Relaxed structures: MgB2C2

Shear strain was applied to MgB2C2 between [010] and [001]. The strain is the decrease of the right angle between them, in hundredths of a radian. Only the atoms relaxed in the strained cells.

MgB2C2 (Pnnm), relaxed in LDA (GPAW):
{"group": "Pnnm", "cell": {"a": 4.583, "b": 7.061, "c": 2.746}, "sites": [["B", "4g", 0.1144, 0.729, 0.5], ["C", "4g", 0.2171, 0.2204, 0.5], ["Mg", "2a", 0, 0, 0]]}

MgB2C2 (Pnnm), relaxed in r2SCAN+D3(BJ)-ATM (our DFT code):
{"group": "Pnnm", "cell": {"a": 4.607, "b": 7.156, "c": 2.762}, "sites": [["B", "4g", 0.1155, 0.7293, 0.5], ["C", "4g", 0.2156, 0.22, 0.5], ["Mg", "2a", 0, 0, 0]]}

MgB2C2 (Pnnm), +1.8% shear strain between [010] and [001], relaxed in r2SCAN (our DFT code):
{"group": "P2_1/c", "cell": {"a": 2.766, "b": 4.617, "c": 7.669, "beta": 110.11}, "sites": [["B", "4e", 0.2316, 0.6182, 0.23], ["C", "4e", 0.2781, 0.213, 0.7794], ["Mg", "2a", 0, 0, 0]]}

MgB2C2 (Pnnm), +1.8% shear strain between [010] and [001], relaxed in PBEsol (our DFT code):
{"group": "P2_1/c", "cell": {"a": 2.766, "b": 4.617, "c": 7.638, "beta": 110.2}, "sites": [["B", "4e", 0.2311, 0.6156, 0.2295], ["C", "4e", 0.2779, 0.216, 0.7792], ["Mg", "2a", 0, 0, 0]]}

MgB2C2 (Pnnm), +1.8% shear strain between [010] and [001], relaxed in LDA (GPAW):
{"group": "P2_1/c", "cell": {"a": 2.746, "b": 4.583, "c": 7.528, "beta": 110.36}, "sites": [["B", "4e", 0.2306, 0.6144, 0.229], ["C", "4e", 0.2782, 0.2171, 0.7795], ["Mg", "2a", 0, 0, 0]]}

MgB2C2 (Pnnm), +1.8% shear strain between [010] and [001], relaxed in r2SCAN+D3(BJ)-ATM (our DFT code):
{"group": "P2_1/c", "cell": {"a": 2.762, "b": 4.606, "c": 7.623, "beta": 110.21}, "sites": [["B", "4e", 0.2309, 0.6154, 0.2293], ["C", "4e", 0.2787, 0.2157, 0.78], ["Mg", "2a", 0, 0, 0]]}

MgB2C2 (Pnnm), +3.6% shear strain between [010] and [001], relaxed in r2SCAN (our DFT code):
{"group": "P2_1/c", "cell": {"a": 2.766, "b": 4.617, "c": 7.623, "beta": 109.2}, "sites": [["B", "4e", 0.2331, 0.6179, 0.2299], ["C", "4e", 0.2767, 0.2133, 0.7793], ["Mg", "2a", 0, 0, 0]]}

MgB2C2 (Pnnm), +3.6% shear strain between [010] and [001], relaxed in PBEsol (our DFT code):
{"group": "P2_1/c", "cell": {"a": 2.766, "b": 4.617, "c": 7.592, "beta": 109.29}, "sites": [["B", "4e", 0.2327, 0.6153, 0.2295], ["C", "4e", 0.2764, 0.2162, 0.779], ["Mg", "2a", 0, 0, 0]]}

MgB2C2 (Pnnm), +3.6% shear strain between [010] and [001], relaxed in LDA (GPAW):
{"group": "P2_1/c", "cell": {"a": 2.746, "b": 4.583, "c": 7.483, "beta": 109.45}, "sites": [["B", "4e", 0.2322, 0.6141, 0.2289], ["C", "4e", 0.2768, 0.2174, 0.7794], ["Mg", "2a", 0, 0, 0]]}

MgB2C2 (Pnnm), +3.6% shear strain between [010] and [001], relaxed in r2SCAN+D3(BJ)-ATM (our DFT code):
{"group": "P2_1/c", "cell": {"a": 2.762, "b": 4.606, "c": 7.577, "beta": 109.3}, "sites": [["B", "4e", 0.2325, 0.6151, 0.2292], ["C", "4e", 0.2772, 0.216, 0.7798], ["Mg", "2a", 0, 0, 0]]}

MgB2C2 (Pnnm), +5.4% shear strain between [010] and [001], relaxed in r2SCAN (our DFT code):
{"group": "P2_1/c", "cell": {"a": 2.767, "b": 4.617, "c": 7.577, "beta": 108.29}, "sites": [["B", "4e", 0.2347, 0.6176, 0.2298], ["C", "4e", 0.2752, 0.2137, 0.779], ["Mg", "2a", 0, 0, 0]]}

MgB2C2 (Pnnm), +5.4% shear strain between [010] and [001], relaxed in PBEsol (our DFT code):
{"group": "P2_1/c", "cell": {"a": 2.767, "b": 4.617, "c": 7.546, "beta": 108.38}, "sites": [["B", "4e", 0.2342, 0.615, 0.2294], ["C", "4e", 0.275, 0.2166, 0.7788], ["Mg", "2a", 0, 0, 0]]}

MgB2C2 (Pnnm), +5.4% shear strain between [010] and [001], relaxed in LDA (GPAW):
{"group": "P2_1/c", "cell": {"a": 2.747, "b": 4.583, "c": 7.437, "beta": 108.55}, "sites": [["B", "4e", 0.2337, 0.6137, 0.2288], ["C", "4e", 0.2753, 0.2178, 0.7792], ["Mg", "2a", 0, 0, 0]]}

MgB2C2 (Pnnm), +5.4% shear strain between [010] and [001], relaxed in r2SCAN+D3(BJ)-ATM (our DFT code):
{"group": "P2_1/c", "cell": {"a": 2.763, "b": 4.606, "c": 7.532, "beta": 108.39}, "sites": [["B", "4e", 0.2341, 0.6148, 0.2291], ["C", "4e", 0.2757, 0.2164, 0.7796], ["Mg", "2a", 0, 0, 0]]}
